Relaxed structures: HfTiN2

In HfTiN2, every Ti atom was replaced by Ge or Zr. Each began in the structure of HfTiN2, and the atoms and the lattice relaxed within its symmetry.

HfZrN2 (P4/mmm), held on the lattice of HfTiN2, relaxed in PBEsol (VASP):
{"group": "P4/mmm", "cell": {"a": 3.096, "c": 4.361}, "sites": [["Hf", "1d", 0.5, 0.5, 0.5], ["N", "1b", 0, 0, 0.5], ["N", "1c", 0.5, 0.5, 0], ["Zr", "1a", 0, 0, 0]]}
